Crystal record: Dy3Co6Si2 (Im-3m)

The starting structure is that of Pr3Ni6Si2 (Im-3m), with Pr replaced by Dy, and Ni replaced by Co.

VASP relaxed the atoms and the lattice in PBE, with PBE PAW potentials (Si, Co, Dy_3), a 520 eV cutoff, Gaussian smearing of 0.1 eV and 4×4×4 k-points along the computed cell's own vectors. The spins are collinear and spin–orbit coupling is left out, so no moment has an orbital part. An atom's moment is the part within a sphere round it, so the atoms' moments needn't add up to the cell's. In a test, such moments on V to Ni lay typically 0.2 to 0.4 μB from measured ordered moments. In a test, a search of spin orders like the one below ended with antiparallel spins for three in four known antiferromagnets, and with parallel ones for seven in eight ferromagnets.

Computing times, on virtual CPUs of a shared Intel Xeon server
Method | k-points | Work | Runs | Total CPU time
PBE (VASP) | 4×4×4 | 1 cell of 22 atoms, relaxed | 4 | 2.5 h
A total includes any relaxation, mostly from another method's geometry, and further runs for band edges, spin states, other properties or references, whose cells and meshes can differ.

The 4f electrons of Dy are frozen in the core, as in Dy³⁺, so no computed moment includes theirs. By Hund's rules the free ion has 10 μB, from spin and orbit together, and a crystal's field can lower that. The PBE formation energy is against the pure elements, each relaxed by the same method, and has no fitted corrections. In a test on known compounds, such values lay typically 0.05 eV per atom from measured enthalpies, and over 0.18 in one case of ten. It doesn't show whether the crystal is stable against other compounds.

The crystal is cubic (Im-3m). Its 22-atom cell in JSON:
{"lattice_angstrom": [[-4.356, 4.356, 4.356], [4.356, -4.356, 4.356], [4.356, 4.356, -4.356]], "species": ["Si", "Si", "Si", "Si", "Co", "Co", "Co", "Co", "Co", "Co", "Co", "Co", "Co", "Co", "Co", "Co", "Dy", "Dy", "Dy", "Dy", "Dy", "Dy"], "fractional": [[0.0, 0.0, 0.5], [0.0, 0.5, 0.0], [0.5, 0.0, 0.0], [0.5, 0.5, 0.5], [0.3358, 0.3358, 0.6716], [0.6642, 0.0, 0.3358], [0.0, 0.6642, 0.3358], [0.6642, 0.3358, 0.0], [0.3358, 0.6716, 0.3358], [0.0, 0.3358, 0.6642], [0.3358, 0.6642, 0.0], [0.3358, 0.0, 0.6642], [0.6716, 0.3358, 0.3358], [0.6642, 0.6642, 0.3284], [0.6642, 0.3284, 0.6642], [0.3284, 0.6642, 0.6642], [0.7146, 0.7146, 0.0], [0.2854, 0.0, 0.2854], [0.0, 0.2854, 0.2854], [0.2854, 0.2854, 0.0], [0.7146, 0.0, 0.7146], [0.0, 0.7146, 0.7146]]}

Spin moments in μB, without the 4f electrons of Dy, in the same order of atoms:
PBE: −0.01 −0.01 −0.01 −0.01 0.74 0.74 0.74 0.74 0.74 0.74 0.74 0.74 0.74 0.74 0.74 0.74 −0.10 −0.10 −0.10 −0.10 −0.10 −0.10

Property | Method and value
Net spin moment of the 22-atom cell, without the 4f electrons of Dy | PBE gives 8.11 μB
Formation energy | PBE gives −0.463 eV/atom
Volume | PBE gives 15.03 Å³ per atom

In PBE the state given has parallel spins, and no gap or one of under 0.1 eV. Its spins started with sizes of 2.5 μB on Co. The crystal was first relaxed from a start with parallel spins, and two other patterns of signs were then tried at that geometry. The first state is the one given. The nearest other had no atom with a moment of 0.1 μB or more, with a net moment of 0.00 μB for this cell, and lay 22 meV per atom of Co above it. An order that wasn't tried may lie lower. The relaxation kept the symmetry of the atoms and their starting spins. Any distortions of under 0.02 Å were then averaged out.